Relaxed structures: W2MoSi6

The amount of Ge in W2MoSi6 was varied, by putting it in place of one Si atom (next to 2 Mo, 5 Si and 3 W) in cells of 27, 18 and 9 atoms. In each cell the atoms and the lattice relaxed.

Ge substituting for Si (next to 2 Mo, 5 Si and 3 W) in W2MoSi6 (Immm), 5.56% Ge, relaxed in PBE (VASP):
27
Lattice="0 7.8904 -0.0007 4.8493 3.9456 -4.8496 -4.8493 3.9456 -4.8496" pbc="T T T"
W -0.01 7.881 -6.455
W 3.243 7.881 -6.455
Si -3.233 13.135 -6.465
Si 0.001 13.139 -6.466
Si 3.231 13.139 -6.466
Si -0.018 10.545 -6.446
Si 3.251 10.545 -6.446
Si -1.598 6.596 -4.868
Si 1.616 9.193 -4.853
Mo -1.606 11.826 -4.86
Si 1.616 6.583 -4.847
Si -4.847 9.197 -4.848
Si -1.618 9.197 -4.848
Mo 1.616 11.834 -4.849
Si 0.003 2.641 -3.235
Si 3.23 2.641 -3.235
Si -0.001 5.244 -3.235
Si 3.234 5.244 -3.235
Ge -3.233 5.264 -3.239
W -3.233 7.917 -3.235
W 0.001 7.888 -3.235
W 3.232 7.888 -3.235
Si -3.233 10.517 -3.233
W 1.616 3.943 -1.616
Si 1.616 6.586 -1.618
Si -0.019 2.65 -0.019
Mo -0.01 7.881 -0.011

Ge substituting for Si (next to 2 Mo, 5 Si and 3 W) in W2MoSi6 (Immm), 8.33% Ge, relaxed in PBE (VASP):
18
Lattice="1.6181 3.9508 -4.8571 1.6181 -3.9496 -4.8561 -6.4712 0 0.0004" pbc="T T T"
Si 1.618 -1.306 -8.096
Si 1.618 1.299 -8.095
W -3.248 -0.012 -6.461
W 0.013 -0.008 -6.467
Si -1.598 -1.294 -4.874
Si 1.599 -1.298 -4.873
Si -4.854 1.306 -4.851
Si -1.618 1.306 -4.86
Mo -1.605 3.938 -4.869
Mo 1.606 3.941 -4.864
Ge -3.236 -2.633 -3.243
W -3.235 0.026 -3.239
W 0 -0.004 -3.239
Si -3.235 2.63 -3.237
Si -4.872 -1.291 -1.598
Si -1.599 -1.295 -1.599
Si -4.853 1.302 -1.615
Si -1.617 1.301 -1.622

Ge substituting for Si (next to 2 Mo, 5 Si and 3 W) in W2MoSi6 (Immm), 16.7% Ge, relaxed in PBE (VASP):
9
Lattice="3.246 0 0 -1.623 3.9666 4.8694 1.623 -3.9692 4.8715" pbc="T T T"
Ge 1.623 1.317 1.618
W 3.246 -0.024 3.268
Si 1.623 -1.292 4.838
Si 1.623 1.308 4.871
Mo 1.623 3.943 4.85
W 0 0.02 6.493
Si 0 2.635 6.493
Si 1.623 1.304 8.117
Si 1.623 -1.29 8.154
